Magnetic moments of Eu2GaAl2Ge4 (Cmce)

The starting structure is that of Sm2Al3Ge4 (Cmce), with Sm replaced by Eu, and the Al on one of its sites replaced by Ga.

Method
VASP relaxed the atoms and the lattice in PBE+U, with PBE PAW potentials (Al, Ga_d, Ge_d, Eu), a 520 eV cutoff, Gaussian smearing of 0.1 eV, U = 6 eV on Eu f and 5×5×3 k-points along the computed cell's own vectors. The spins are collinear and spin–orbit coupling is left out, so no moment has an orbital part. An atom's moment is the part within a sphere round it, so the atoms' moments needn't add up to the cell's. In a test, a search of spin orders like the one below ended with antiparallel spins for three in four known antiferromagnets, and with parallel ones for seven in eight ferromagnets.

Computing times, on virtual CPUs of a shared Intel Xeon server
Method | k-points | Work | Runs | Total CPU time
PBE+U (VASP) | 5×5×3 | 1 cell of 18 atoms, relaxed | 5 | 16 h
A total includes any relaxation, mostly from another method's geometry, and further runs for band edges, spin states, other properties or references, whose cells and meshes can differ.

The PBE+U formation energy is against the pure elements, each relaxed by the same method, and has no fitted corrections. In a test on known compounds, such values lay typically 0.05 eV per atom from measured enthalpies, and over 0.18 in one case of ten. It doesn't show whether the crystal is stable against other compounds.

Structure
The crystal is orthorhombic, Cmce (No. 64), with a = 6.033 Å, b = 15.810 Å, c = 8.035 Å. These and the sites are of the conventional cell, and the computed one has 18 atoms.

Element | Site | Position | Spin moment in PBE+U (μB)
Al | 8e | 1/4, 0.2177, 1/4 | −0.01
Ga | 4a | 0, 0, 0 | −0.01
Ge | 8e | 1/4, 0.0548, 1/4 | −0.02
Ge | 8f | 0, 0.3127, 0.4546 | −0.02
Eu | 8f | 0, 0.3872, 0.0856 | 6.71

Results
Property | Method and value
Net spin moment of the 18-atom cell | PBE+U gives 27.99 μB
Formation energy | PBE+U gives −0.359 eV/atom
Volume | PBE+U gives 21.29 Å³ per atom

In PBE+U the state given has parallel spins, and no gap or one of under 0.1 eV. Its spins started with sizes of 7 μB on Eu. The crystal was first relaxed from a start with parallel spins, and two other patterns of signs were then tried at that geometry. The first state is the one given. The nearest other had antiparallel spins that cancel, and lay within 1 meV per atom of Eu of it, above or below. So small a difference leaves the true order open. The relaxation kept the symmetry of the atoms and their starting spins. Any distortions of under 0.02 Å were then averaged out.